Relaxed structures: TiIrSi2

Films of TiIrSi2 with (010) faces were cut to different thicknesses. Each has the bulk's composition, and bare surfaces. Indices refer to the conventional cell of the ordered crystal (P21/m). The in-plane lattice was held at the bulk's, and all atoms relaxed.

TiIrSi2 (P21/m), relaxed in PBE (CP2K):
{"group": "P2_1/m", "cell": {"a": 4.693, "b": 4.011, "c": 6.199, "beta": 99.94}, "sites": [["Ir", "2e", 0.195, 0.25, 0.7961], ["Si", "2e", 0.1635, 0.75, 0.5488], ["Si", "2e", 0.2614, 0.75, 0.0247], ["Ti", "2e", 0.3162, 0.25, 0.3052]]}

The (010) surface of TiIrSi2 (P21/m), 8.0 Å film, relaxed in PBE (CP2K):
16
Lattice="6.1952 -0.0202 0 -0.7917 4.6246 0 0 0 18.9876" pbc="T T F"
Si 2.257 3.921 6.271
Si 5.45 3.397 6.414
Ir 4.916 0.919 6.642
Ti 1.484 1.522 6.704
Si 3.311 0.701 8.415
Ti 3.718 3.105 8.538
Ir 0.725 3.699 8.459
Si -0.093 1.15 8.641
Si 5.496 3.455 10.346
Ti 1.685 1.499 10.45
Ir 4.678 0.906 10.528
Si 2.093 3.903 10.573
Ti 3.92 3.083 12.283
Ir 0.488 3.686 12.345
Si -0.046 1.207 12.573
Si 3.146 0.683 12.716
